PdSiP2 (Ima2)

PdSiP2 was modelled from NiSiP2 (P-4m2) by rearranging the Si and Ni atoms into a pattern of space group C2, then replacing Ni by Pd.

How was it computed?
r2SCAN: meta-GGA DFT (VASP), gave the structure
PBEsol: plane-wave DFT (Quantum ESPRESSO), relaxed for itself
MACE-MPA-0: machine-learned potential, relaxed for itself

Computing times, on virtual CPUs of a shared Intel Xeon server
Method | k-points | One run
r2SCAN (VASP) | 7×7×7 | not given
r2SCAN (GPAW) | 7×7×7 | 28 min on 8 CPUs
PBEsol (Quantum ESPRESSO) | 7×7×7 | not given
MACE-MPA-0 | n/a | under 1 s on 1 CPU
PBEsol+DMFT (w2dynamics) | 6×6×6 | not given
One run is the wall time to compute the 16-atom cell from scratch, at fixed geometry with those k-points, plus any analysis of its bands, orbitals and charges, which differs between methods. DMFT's k-points and times are for primitive cells, which can have fewer atoms, and one run covers its bands and all the iterations of its loop.

The formation energy's elemental references include orthorhombic P. The density of states is a broadened average over interpolated bands, and can be 20% or more from the value at the Fermi level itself.

Where are the atoms?
data_PdSiP2
_symmetry_space_group_name_H-M 'Ima2'
_symmetry_Int_Tables_number 46
_cell_length_a 7.404
_cell_length_b 7.869
_cell_length_c 10.133
_cell_angle_alpha 90
_cell_angle_beta 90
_cell_angle_gamma 90
loop_
_atom_site_label
_atom_site_fract_x
_atom_site_fract_y
_atom_site_fract_z
Si1 0 0 0.9931
Si2 0.75 0.2454 0.259
Pd1 0 0 0.5041
P1 0.25 0.0006 0.1299
P2 0.0072 0.2531 0.3775
P3 0.25 0.5291 0.13
Pd2 0.25 0.276 0.229

What is known of its stability?
At 0 K, MACE-MPA-0 finds it unstable, with imaginary vibration at the zone centre (down to 50i cm⁻¹).

What does the calculation predict?
Formation energy (eV/atom): r2SCAN gives −0.242, PBEsol gives −0.228, MACE-MPA-0 gives −0.237
Volume per atom (Å³): r2SCAN gives 18.45, PBEsol gives 17.97, MACE-MPA-0 gives 18.50
Density of states within 0.4 eV of E_F (states/eV per atom): r2SCAN gives 0.35, PBEsol gives 0.34

It has no band gap in r2SCAN, and the states at the Fermi level are mainly Pd d and P p. Dynamical mean-field theory (PBEsol+DMFT in w2dynamics; U = 5.1 eV and J = 0.7 eV on Pd d; a static U of 2 eV on P p) describes the paramagnet at 600 K. Such results depend on U and J, and some true Mott insulators stay metals. The paramagnet is a Fermi liquid. It has a mass enhancement of 1.0 and no large unscreened d moment.